Computed properties of Sn3Se4 (R-3m)

The starting structure is a calculated one from the Alexandria database (agm005533347).

Method
The geometry is from r2SCAN+rVV10 (our DFT code, 500 eV cutoff) under symmetry constraints. Single-point runs followed with vdW-DF-cx (VASP) and all-electron PBEsol (FLEUR). Values from rVV10 (our DFT code) follow a separate relaxation.

Computing times, on virtual CPUs of a shared AMD EPYC server
Method | k-points | One run
r2SCAN+rVV10 (our DFT code) | 11×11×11 | 70 s on 2 CPUs
r2SCAN+rVV10 (VASP) | 11×11×11 | not given
rVV10 (our DFT code) | 11×11×11 | 1.7 min on 1 CPU
vdW-DF-cx (VASP) | 11×11×11 | not given
PBEsol (FLEUR) | 11×11×11 | not given
r2SCAN (VASP) | 11×11×11 | not given
OFR2 (VASP) | 11×11×11 | not given
HSE06 (our DFT code) | 10×10×10 | 95 s on 16 CPUs
HSE12s (our DFT code) | 10×10×10 | 53 s on 16 CPUs
One run is the wall time to compute the 7-atom cell from scratch, at fixed geometry with those k-points, plus any analysis of its bands, orbitals and charges, which differs between methods.

The density of states is a broadened average over interpolated bands, and can be 20% or more from the value at the Fermi level itself. The k-mesh alone can make changes of about 3% in the density of states, so its trend here is hardly resolved.

Structure
The crystal is trigonal (R-3m). Its primitive cell in fractional coordinates:
a, b, c = 4.04, 4.04, 13.297 Å; α, β, γ = 98.74°, 90°, 120°
Se 0.8705 0.7409 0.6114
Se 0.1295 0.2591 0.3886
Se 0.6243 0.2486 0.8728
Se 0.3757 0.7514 0.1272
Sn 0 0 0
Sn 0.7591 0.5182 0.2774
Sn 0.2409 0.4818 0.7226

Properties
Property | Method and value
Formation energy (eV/atom) | r2SCAN+rVV10 gives −0.424, rVV10 gives −0.392
Volume per atom (Å³) | r2SCAN+rVV10 gives 26.44, rVV10 gives 27.95
Bulk modulus (GPa) | rVV10 gives 39
Density of states at E_F (states/eV per atom) | r2SCAN+rVV10 gives 0.40, rVV10 gives 0.58, vdW-DF-cx gives 0.47, PBEsol gives 0.47
Highest phonon at Γ (cm⁻¹) | rVV10 gives 178

It has no band gap in r2SCAN+rVV10, and the states at the Fermi level are mainly Se p and Sn s. It has none in HSE06 or HSE12s either.